Relaxed structures: W2SSeTe2

In W2SSeTe2, one Se atom in 4 was replaced by P, As or Bi. All runs used one cell of 24 atoms, in which the atoms and the lattice relaxed.

P substituting for Se in W2SSeTe2 (P3m1), 1 in 4, relaxed in r2SCAN+rVV10 (VASP):
{"group": "P3m1", "cell": {"a": 6.781, "c": 13.415}, "sites": [["P", "1a", 0, 0, 0.1215], ["S", "1c", "2/3", "1/3", 0.883], ["S", "3d", 0.1659, 0.3318, 0.8831], ["Se", "3d", 0.0013, 0.5006, 0.1085], ["Te", "1a", 0, 0, 0.3716], ["Te", "1c", "2/3", "1/3", 0.6342], ["Te", "3d", 0.167, 0.3339, 0.6338], ["Te", "3d", 0.5005, 0.001, 0.3677], ["W", "1a", 0, 0, 0.774], ["W", "1c", "2/3", "1/3", 0.228], ["W", "3d", 0.0003, 0.5001, 0.7748], ["W", "3d", 0.1633, 0.3267, 0.2279]]}

P substituting for Se in W2SSeTe2 (P3m1), 1 in 4, relaxed in rev-vdW-DF2 (VASP):
{"group": "P3m1", "cell": {"a": 6.772, "c": 13.305}, "sites": [["P", "1a", 0, 0, 0.1196], ["S", "1c", "2/3", "1/3", 0.8841], ["S", "3d", 0.1658, 0.3315, 0.8843], ["Se", "3d", 0.0012, 0.5006, 0.107], ["Te", "1a", 0, 0, 0.3749], ["Te", "1c", "2/3", "1/3", 0.6307], ["Te", "3d", 0.167, 0.334, 0.6304], ["Te", "3d", 0.5004, 0.0008, 0.3715], ["W", "1a", 0, 0, 0.7732], ["W", "1c", "2/3", "1/3", 0.229], ["W", "3d", 0.0003, 0.5002, 0.7741], ["W", "3d", 0.1636, 0.3272, 0.2289]]}

As substituting for Se in W2SSeTe2 (P3m1), 1 in 4, relaxed in r2SCAN+rVV10 (VASP):
{"group": "P3m1", "cell": {"a": 6.792, "c": 13.408}, "sites": [["As", "1a", 0, 0, 0.1102], ["S", "1c", "2/3", "1/3", 0.8826], ["S", "3d", 0.1659, 0.3318, 0.8827], ["Se", "3d", 0.0009, 0.5004, 0.11], ["Te", "1a", 0, 0, 0.3699], ["Te", "1c", "2/3", "1/3", 0.6341], ["Te", "3d", 0.1669, 0.3338, 0.6337], ["Te", "3d", 0.5006, 0.0011, 0.3694], ["W", "1a", 0, 0, 0.7738], ["W", "1c", "2/3", "1/3", 0.2295], ["W", "3d", 0.0003, 0.5001, 0.7746], ["W", "3d", 0.1654, 0.3309, 0.2295]]}

As substituting for Se in W2SSeTe2 (P3m1), 1 in 4, relaxed in rev-vdW-DF2 (VASP):
{"group": "P3m1", "cell": {"a": 6.782, "c": 13.303}, "sites": [["As", "1a", 0, 0, 0.1079], ["S", "1c", "2/3", "1/3", 0.8838], ["S", "3d", 0.1658, 0.3315, 0.8839], ["Se", "3d", 0.0009, 0.5004, 0.1084], ["Te", "1a", 0, 0, 0.3733], ["Te", "1c", "2/3", "1/3", 0.6308], ["Te", "3d", 0.1669, 0.3339, 0.6303], ["Te", "3d", 0.5005, 0.001, 0.373], ["W", "1a", 0, 0, 0.7731], ["W", "1c", "2/3", "1/3", 0.2305], ["W", "3d", 0.0003, 0.5002, 0.7741], ["W", "3d", 0.1656, 0.3312, 0.2304]]}

Bi substituting for Se in W2SSeTe2 (P3m1), 1 in 4, relaxed in r2SCAN+rVV10 (VASP):
{"group": "P3m1", "cell": {"a": 6.786, "c": 13.722}, "sites": [["Bi", "1a", 0, 0, 0.0862], ["S", "1c", "2/3", "1/3", 0.8765], ["S", "3d", 0.1669, 0.3338, 0.8757], ["Se", "3d", 0.5008, 0.0016, 0.1192], ["Te", "1a", 0, 0, 0.3716], ["Te", "1c", "2/3", "1/3", 0.6323], ["Te", "3d", 0.1666, 0.3333, 0.6324], ["Te", "3d", 0.5002, 0.0004, 0.3743], ["W", "1a", 0, 0, 0.7697], ["W", "1c", "2/3", "1/3", 0.2364], ["W", "3d", 0.167, 0.334, 0.2378], ["W", "3d", 0.5002, 0.0005, 0.7698]]}

Bi substituting for Se in W2SSeTe2 (P3m1), 1 in 4, relaxed in rev-vdW-DF2 (VASP):
{"group": "P3m1", "cell": {"a": 6.778, "c": 13.624}, "sites": [["Bi", "1a", 0, 0, 0.0844], ["S", "1c", "2/3", "1/3", 0.8775], ["S", "3d", 0.1669, 0.3338, 0.8765], ["Se", "3d", 0.5008, 0.0015, 0.118], ["Te", "1a", 0, 0, 0.3758], ["Te", "1c", "2/3", "1/3", 0.6289], ["Te", "3d", 0.1667, 0.3333, 0.6291], ["Te", "3d", 0.5001, 0.0002, 0.3776], ["W", "1a", 0, 0, 0.7688], ["W", "1c", "2/3", "1/3", 0.2374], ["W", "3d", 0.1664, 0.3329, 0.2389], ["W", "3d", 0.5003, 0.0006, 0.769]]}
